Relaxed structures: Sn4S2SeTe

Biaxial strain was applied to Sn4S2SeTe in the (001) plane. Positive strain is tensile. Indices refer to the conventional cell of the ordered crystal (Pm). The atoms and the rest of the lattice relaxed, so that the only stress is the imposed one.

Sn4S2SeTe (Pm), relaxed in LDA (CP2K):
{"group": "Pm", "cell": {"a": 4.509, "b": 4.079, "c": 22.528, "beta": 90.4}, "sites": [["S", "1a", 0.5104, 0, 0.0787], ["S", "1a", 0, 0, 0.3219], ["S", "1b", 0.0064, 0.5, 0.6772], ["S", "1b", 0.5008, 0.5, 0.4212], ["Se", "1a", 0.9781, 0, 0.8215], ["Se", "1b", 0.0169, 0.5, 0.1814], ["Sn", "1a", 0.6101, 0, 0.193], ["Sn", "1a", 0.6428, 0, 0.6957], ["Sn", "1a", 0.8778, 0, 0.4339], ["Sn", "1a", 0.9295, 0, 0.9455], ["Sn", "1b", 0.0536, 0.5, 0.5611], ["Sn", "1b", 0.1389, 0.5, 0.0636], ["Sn", "1b", 0.3679, 0.5, 0.7995], ["Sn", "1b", 0.3754, 0.5, 0.309], ["Te", "1a", 0.5074, 0, 0.5678], ["Te", "1b", 0.484, 0.5, 0.929]]}

Sn4S2SeTe (Pm), -0.5% biaxial strain in the (001) plane, relaxed in rev-vdW-DF2 (VASP):
{"group": "Pm", "cell": {"a": 4.545, "b": 4.147, "c": 23.267, "beta": 90.5}, "sites": [["S", "1a", 0.512, 0, 0.0786], ["S", "1a", 0.9971, 0, 0.3233], ["S", "1b", 0.0106, 0.5, 0.6763], ["S", "1b", 0.4994, 0.5, 0.4215], ["Se", "1a", 0.9744, 0, 0.8219], ["Se", "1b", 0.019, 0.5, 0.1806], ["Sn", "1a", 0.6027, 0, 0.1911], ["Sn", "1a", 0.6411, 0, 0.6937], ["Sn", "1a", 0.882, 0, 0.4337], ["Sn", "1a", 0.9414, 0, 0.9434], ["Sn", "1b", 0.042, 0.5, 0.562], ["Sn", "1b", 0.1347, 0.5, 0.0643], ["Sn", "1b", 0.3751, 0.5, 0.8019], ["Sn", "1b", 0.3779, 0.5, 0.3109], ["Te", "1a", 0.5069, 0, 0.568], ["Te", "1b", 0.4837, 0.5, 0.929]]}

Sn4S2SeTe (Pm), -0.5% biaxial strain in the (001) plane, relaxed in LDA (CP2K):
{"group": "Pm", "cell": {"a": 4.487, "b": 4.058, "c": 22.59, "beta": 90.4}, "sites": [["S", "1a", 0.5121, 0, 0.0786], ["S", "1a", 0.9987, 0, 0.3221], ["S", "1b", 0.0086, 0.5, 0.6771], ["S", "1b", 0.4995, 0.5, 0.4212], ["Se", "1a", 0.9754, 0, 0.8216], ["Se", "1b", 0.0187, 0.5, 0.1813], ["Sn", "1a", 0.6084, 0, 0.1929], ["Sn", "1a", 0.6416, 0, 0.6956], ["Sn", "1a", 0.8797, 0, 0.434], ["Sn", "1a", 0.9308, 0, 0.9457], ["Sn", "1b", 0.0525, 0.5, 0.5611], ["Sn", "1b", 0.1374, 0.5, 0.0636], ["Sn", "1b", 0.3681, 0.5, 0.7996], ["Sn", "1b", 0.3773, 0.5, 0.3091], ["Te", "1a", 0.5091, 0, 0.5677], ["Te", "1b", 0.4822, 0.5, 0.9288]]}

Sn4S2SeTe (Pm), -1% biaxial strain in the (001) plane, relaxed in rev-vdW-DF2 (VASP):
{"group": "Pm", "cell": {"a": 4.522, "b": 4.126, "c": 23.317, "beta": 90.49}, "sites": [["S", "1a", 0.514, 0, 0.0786], ["S", "1a", 0.9956, 0, 0.3234], ["S", "1b", 0.0129, 0.5, 0.6761], ["S", "1b", 0.4979, 0.5, 0.4215], ["Se", "1a", 0.9712, 0, 0.8221], ["Se", "1b", 0.0209, 0.5, 0.1805], ["Sn", "1a", 0.6008, 0, 0.191], ["Sn", "1a", 0.6402, 0, 0.6937], ["Sn", "1a", 0.884, 0, 0.4338], ["Sn", "1a", 0.9432, 0, 0.9438], ["Sn", "1b", 0.0408, 0.5, 0.5618], ["Sn", "1b", 0.1334, 0.5, 0.0642], ["Sn", "1b", 0.3745, 0.5, 0.8018], ["Sn", "1b", 0.3799, 0.5, 0.311], ["Te", "1a", 0.5084, 0, 0.568], ["Te", "1b", 0.4823, 0.5, 0.9287]]}

Sn4S2SeTe (Pm), -1% biaxial strain in the (001) plane, relaxed in LDA (CP2K):
{"group": "Pm", "cell": {"a": 4.465, "b": 4.038, "c": 22.651, "beta": 90.4}, "sites": [["S", "1a", 0.514, 0, 0.0786], ["S", "1a", 0.9972, 0, 0.3223], ["S", "1b", 0.011, 0.5, 0.677], ["S", "1b", 0.4982, 0.5, 0.4211], ["Se", "1a", 0.9725, 0, 0.8218], ["Se", "1b", 0.0208, 0.5, 0.1812], ["Sn", "1a", 0.6068, 0, 0.1927], ["Sn", "1a", 0.6406, 0, 0.6954], ["Sn", "1a", 0.8819, 0, 0.4341], ["Sn", "1a", 0.9316, 0, 0.9459], ["Sn", "1b", 0.0511, 0.5, 0.5612], ["Sn", "1b", 0.1359, 0.5, 0.0636], ["Sn", "1b", 0.3685, 0.5, 0.7997], ["Sn", "1b", 0.3792, 0.5, 0.3092], ["Te", "1a", 0.5108, 0, 0.5676], ["Te", "1b", 0.48, 0.5, 0.9287]]}

Sn4S2SeTe (Pm), -1.5% biaxial strain in the (001) plane, relaxed in rev-vdW-DF2 (VASP):
{"group": "Pm", "cell": {"a": 4.5, "b": 4.105, "c": 23.367, "beta": 90.48}, "sites": [["S", "1a", 0.5161, 0, 0.0786], ["S", "1a", 0.9941, 0, 0.3235], ["S", "1b", 0.0153, 0.5, 0.6759], ["S", "1b", 0.4963, 0.5, 0.4214], ["Se", "1a", 0.9685, 0, 0.8224], ["Se", "1b", 0.0227, 0.5, 0.1803], ["Sn", "1a", 0.5988, 0, 0.191], ["Sn", "1a", 0.6395, 0, 0.6936], ["Sn", "1a", 0.8859, 0, 0.4339], ["Sn", "1a", 0.9442, 0, 0.9443], ["Sn", "1b", 0.0397, 0.5, 0.5616], ["Sn", "1b", 0.132, 0.5, 0.0641], ["Sn", "1b", 0.3745, 0.5, 0.8017], ["Sn", "1b", 0.3819, 0.5, 0.311], ["Te", "1a", 0.5099, 0, 0.5681], ["Te", "1b", 0.4806, 0.5, 0.9284]]}

Sn4S2SeTe (Pm), -1.5% biaxial strain in the (001) plane, relaxed in LDA (CP2K):
{"group": "Pm", "cell": {"a": 4.442, "b": 4.018, "c": 22.726, "beta": 90.42}, "sites": [["S", "1a", 0.5161, 0, 0.0787], ["S", "1a", 0.9955, 0, 0.3224], ["S", "1b", 0.0132, 0.5, 0.6768], ["S", "1b", 0.4966, 0.5, 0.421], ["Se", "1a", 0.9702, 0, 0.8221], ["Se", "1b", 0.0228, 0.5, 0.181], ["Sn", "1a", 0.6049, 0, 0.1926], ["Sn", "1a", 0.6396, 0, 0.6952], ["Sn", "1a", 0.8838, 0, 0.4341], ["Sn", "1a", 0.9342, 0, 0.9463], ["Sn", "1b", 0.0482, 0.5, 0.5612], ["Sn", "1b", 0.1346, 0.5, 0.0636], ["Sn", "1b", 0.3692, 0.5, 0.7997], ["Sn", "1b", 0.3809, 0.5, 0.3093], ["Te", "1a", 0.5111, 0, 0.5675], ["Te", "1b", 0.4792, 0.5, 0.9284]]}

Sn4S2SeTe (Pm), -1.5% biaxial strain in the (001) plane, other dimensions held, relaxed in rev-vdW-DF2 (VASP):
{"group": "Pm", "cell": {"a": 4.5, "b": 4.105, "c": 23.214, "beta": 90.49}, "sites": [["S", "1a", 0.5158, 0, 0.0784], ["S", "1a", 0.9947, 0, 0.3232], ["S", "1b", 0.0145, 0.5, 0.676], ["S", "1b", 0.4967, 0.5, 0.4218], ["Se", "1a", 0.9692, 0, 0.8223], ["Se", "1b", 0.0223, 0.5, 0.1807], ["Sn", "1a", 0.5994, 0, 0.1914], ["Sn", "1a", 0.6396, 0, 0.694], ["Sn", "1a", 0.8863, 0, 0.4341], ["Sn", "1a", 0.9433, 0, 0.9449], ["Sn", "1b", 0.0397, 0.5, 0.561], ["Sn", "1b", 0.1323, 0.5, 0.0639], ["Sn", "1b", 0.3737, 0.5, 0.8011], ["Sn", "1b", 0.3825, 0.5, 0.3108], ["Te", "1a", 0.5091, 0, 0.5679], ["Te", "1b", 0.4811, 0.5, 0.9285]]}

Sn4S2SeTe (Pm), -1.5% biaxial strain in the (001) plane, other dimensions held, relaxed in LDA (CP2K):
{"group": "Pm", "cell": {"a": 4.442, "b": 4.018, "c": 22.524, "beta": 90.39}, "sites": [["S", "1a", 0.5158, 0, 0.0784], ["S", "1a", 0.9961, 0, 0.322], ["S", "1b", 0.0126, 0.5, 0.6767], ["S", "1b", 0.4966, 0.5, 0.4216], ["Se", "1a", 0.9708, 0, 0.822], ["Se", "1b", 0.0223, 0.5, 0.1815], ["Sn", "1a", 0.6056, 0, 0.1931], ["Sn", "1a", 0.6404, 0, 0.6957], ["Sn", "1a", 0.8836, 0, 0.4344], ["Sn", "1a", 0.9313, 0, 0.9472], ["Sn", "1b", 0.0503, 0.5, 0.5601], ["Sn", "1b", 0.1348, 0.5, 0.0633], ["Sn", "1b", 0.3681, 0.5, 0.7991], ["Sn", "1b", 0.3813, 0.5, 0.309], ["Te", "1a", 0.5115, 0, 0.5674], ["Te", "1b", 0.4787, 0.5, 0.9286]]}
